Relaxed structures: V3Al

In V3Al, one Al atom in 8 was replaced by Li, Co or Ag. All runs used one cell of 32 atoms, in which the atoms and the lattice relaxed.

Li substituting for Al in V3Al (Pm-3n), 1 in 8, spin-polarized, relaxed in r2SCAN:
{"group": "Im-3", "cell": {"a": 9.568}, "sites": [["Al", "6b", 0, 0, 0.5], ["Al", "8c", 0.25, 0.25, 0.25], ["Li", "2a", 0, 0, 0], ["V", "24g", 0, 0.2499, 0.3733], ["V", "24g", 0, 0.2512, 0.1248]]}

Li substituting for Al in V3Al (Pm-3n), 1 in 8, spin-polarized, relaxed in PBEsol:
{"group": "Im-3", "cell": {"a": 9.491}, "sites": [["Al", "6b", 0, 0, 0.5], ["Al", "8c", 0.25, 0.25, 0.25], ["Li", "2a", 0, 0, 0], ["V", "24g", 0, 0.2494, 0.3711], ["V", "24g", 0, 0.2535, 0.1218]]}

Li substituting for Al in V3Al (Pm-3n), 1 in 8, spin-polarized, relaxed in r2SCAN+rVV10:
{"group": "Im-3", "cell": {"a": 9.542}, "sites": [["Al", "6b", 0, 0, 0.5], ["Al", "8c", 0.25, 0.25, 0.25], ["Li", "2a", 0, 0, 0], ["V", "24g", 0, 0.2498, 0.3734], ["V", "24g", 0, 0.251, 0.1243]]}

Co substituting for Al in V3Al (Pm-3n), 1 in 8, spin-polarized, relaxed in r2SCAN:
{"group": "Im-3", "cell": {"a": 9.526}, "sites": [["Al", "6b", 0, 0, 0.5], ["Al", "8c", 0.25, 0.25, 0.25], ["Co", "2a", 0, 0, 0], ["V", "24g", 0, 0.2459, 0.1215], ["V", "24g", 0, 0.2485, 0.374]]}

Co substituting for Al in V3Al (Pm-3n), 1 in 8, spin-polarized, relaxed in PBEsol:
{"group": "Im-3", "cell": {"a": 9.458}, "sites": [["Al", "6b", 0, 0, 0.5], ["Al", "8c", 0.25, 0.25, 0.25], ["Co", "2a", 0, 0, 0], ["V", "24g", 0, 0.2455, 0.1212], ["V", "24g", 0, 0.2491, 0.373]]}

Co substituting for Al in V3Al (Pm-3n), 1 in 8, spin-polarized, relaxed in r2SCAN+rVV10:
{"group": "Im-3", "cell": {"a": 9.504}, "sites": [["Al", "6b", 0, 0, 0.5], ["Al", "8c", 0.25, 0.25, 0.25], ["Co", "2a", 0, 0, 0], ["V", "24g", 0, 0.2458, 0.1216], ["V", "24g", 0, 0.2484, 0.3739]]}

Co substituting for Al in V3Al (Pm-3n), 1 in 8, spin-polarized, relaxed in HSE06 (doubtful):
{"group": "Im-3", "cell": {"a": 9.51}, "sites": [["Al", "6b", 0, 0, 0.5], ["Al", "8c", 0.25, 0.25, 0.25], ["Co", "2a", 0, 0, 0], ["V", "24g", 0, 0.2464, 0.1262], ["V", "24g", 0, 0.2508, 0.3749]]}

Ag substituting for Al in V3Al (Pm-3n), 1 in 8, spin-polarized, relaxed in r2SCAN:
{"group": "Im-3", "cell": {"a": 9.58}, "sites": [["Ag", "2a", 0, 0, 0], ["Al", "6b", 0, 0, 0.5], ["Al", "8c", 0.25, 0.25, 0.25], ["V", "24g", 0, 0.2486, 0.3724], ["V", "24g", 0, 0.2558, 0.1242]]}

Ag substituting for Al in V3Al (Pm-3n), 1 in 8, spin-polarized, relaxed in PBEsol:
{"group": "Im-3", "cell": {"a": 9.515}, "sites": [["Ag", "2a", 0, 0, 0], ["Al", "6b", 0, 0, 0.5], ["Al", "8c", 0.25, 0.25, 0.25], ["V", "24g", 0, 0.2488, 0.3711], ["V", "24g", 0, 0.2561, 0.1243]]}

Ag substituting for Al in V3Al (Pm-3n), 1 in 8, spin-polarized, relaxed in r2SCAN+rVV10:
{"group": "Im-3", "cell": {"a": 9.557}, "sites": [["Ag", "2a", 0, 0, 0], ["Al", "6b", 0, 0, 0.5], ["Al", "8c", 0.25, 0.25, 0.25], ["V", "24g", 0, 0.2485, 0.3725], ["V", "24g", 0, 0.2558, 0.1241]]}
